Relaxed structures: PtPdSi4

Films of PtPdSi4 with (11-20) faces were cut to different thicknesses. Each has the bulk's composition, and bare surfaces. Indices refer to the conventional cell of the ordered crystal (R-3m). On the cubic axes of the simpler crystal in which Pt and Pd aren't told apart, (11-20) is of the type {110}. The in-plane lattice was held at the bulk's, and all atoms relaxed.

The (11-20) surface of PtPdSi4 (R-3m), 4.1 Å film, relaxed in r2SCAN (VASP):
12
Lattice="7.0511 0.011 0 -2.3748 6.6615 0 0 0 15.0442" pbc="T T F"
Pd 3.526 0.006 6.368
Si 5.999 0.786 6.477
Pt -1.187 3.331 6.519
Si -1.323 5.886 6.477
Si 3.403 2.609 6.628
Si 1.273 4.064 6.628
Si 2.461 0.733 8.416
Si 2.216 5.94 8.416
Pt 0 0 8.525
Si -0.136 2.556 8.567
Si 4.812 4.117 8.567
Pd 2.338 3.336 8.677

The (11-20) surface of PtPdSi4 (R-3m), 4.1 Å film, relaxed in PBEsol (VASP):
12
Lattice="7.0191 0.0007 0 -2.3738 6.6585 0 0 0 15.0442" pbc="T T F"
Pd 3.51 0 6.393
Si 5.947 0.791 6.476
Pt -1.187 3.329 6.533
Si -1.302 5.868 6.476
Si 3.401 2.582 6.613
Si 1.244 4.078 6.613
Si 2.431 0.748 8.431
Si 2.214 5.911 8.431
Pt 0 0 8.511
Si -0.115 2.539 8.568
Si 4.76 4.12 8.568
Pd 2.323 3.33 8.651

The (11-20) surface of PtPdSi4 (R-3m), 6.1 Å film, relaxed in r2SCAN (VASP):
18
Lattice="7.0511 0.011 0 -2.3748 6.6615 0 0 0 17.0885" pbc="T T F"
Si 5.998 0.768 6.397
Si 3.404 2.593 6.415
Si 1.272 4.079 6.415
Si -1.321 5.904 6.397
Pd 3.526 0.006 6.607
Pt -1.187 3.331 6.661
Pt 0 0 8.544
Si 2.333 0.856 8.544
Si 0.03 2.469 8.544
Pd 2.338 3.336 8.544
Si 4.646 4.204 8.544
Si 2.343 5.817 8.544
Pt -1.187 3.331 10.427
Pd 3.526 0.006 10.481
Si 5.998 0.768 10.691
Si 3.404 2.593 10.674
Si 1.272 4.079 10.674
Si -1.321 5.904 10.691

The (11-20) surface of PtPdSi4 (R-3m), 6.1 Å film, relaxed in PBEsol (VASP):
18
Lattice="7.0191 0.0007 0 -2.3738 6.6585 0 0 0 17.0885" pbc="T T F"
Si 5.953 0.771 6.406
Si 3.399 2.566 6.43
Si 1.247 4.094 6.43
Si -1.308 5.888 6.406
Pd 3.51 0 6.608
Pt -1.187 3.329 6.659
Pt 0 0 8.544
Si 2.328 0.856 8.544
Si 0.023 2.463 8.544
Pd 2.323 3.33 8.544
Si 4.622 4.196 8.544
Si 2.318 5.804 8.544
Pt -1.187 3.329 10.429
Pd 3.51 0 10.48
Si 5.953 0.771 10.682
Si 3.399 2.566 10.659
Si 1.247 4.094 10.659
Si -1.308 5.888 10.682

The (11-20) surface of PtPdSi4 (R-3m), 8.2 Å film, relaxed in r2SCAN (VASP):
24
Lattice="7.0511 0.011 0 -2.3748 6.6615 0 0 0 19.1327" pbc="T T F"
Pd 3.526 0.006 6.491
Si 6.003 0.769 6.465
Si 3.397 2.598 6.529
Si 1.279 4.075 6.529
Si -1.326 5.903 6.465
Pt -1.187 3.331 6.624
Si 2.346 0.845 8.418
Si 2.33 5.827 8.418
Si 0.016 2.48 8.512
Si 4.66 4.192 8.512
Pt 0 0 8.671
Pd 2.338 3.336 8.723
Pd 3.526 0.006 10.409
Pt -1.187 3.331 10.462
Si 5.848 0.861 10.62
Si -1.171 5.811 10.62
Si 3.518 2.496 10.715
Si 1.159 4.176 10.715
Pt 0 0 12.509
Si 2.467 0.744 12.604
Pd 2.338 3.336 12.641
Si 2.209 5.929 12.604
Si -0.139 2.573 12.668
Si 4.815 4.1 12.668

The (11-20) surface of PtPdSi4 (R-3m), 8.2 Å film, relaxed in PBEsol (VASP):
24
Lattice="7.0191 0.0007 0 -2.3738 6.6585 0 0 0 19.1327" pbc="T T F"
Pd 3.51 0 6.505
Si 5.964 0.769 6.467
Si 3.385 2.578 6.525
Si 1.26 4.081 6.525
Si -1.318 5.89 6.467
Pt -1.187 3.329 6.623
Si 2.34 0.847 8.431
Si 2.306 5.812 8.431
Si 0.01 2.476 8.514
Si 4.635 4.183 8.514
Pt 0 0 8.668
Pd 2.323 3.33 8.715
Pd 3.51 0 10.418
Pt -1.187 3.329 10.465
Si 5.822 0.854 10.618
Si -1.177 5.805 10.618
Si 3.493 2.483 10.701
Si 1.153 4.177 10.701
Pt 0 0 12.51
Si 2.447 0.752 12.607
Pd 2.323 3.33 12.628
Si 2.198 5.908 12.607
Si -0.132 2.561 12.666
Si 4.777 4.098 12.666
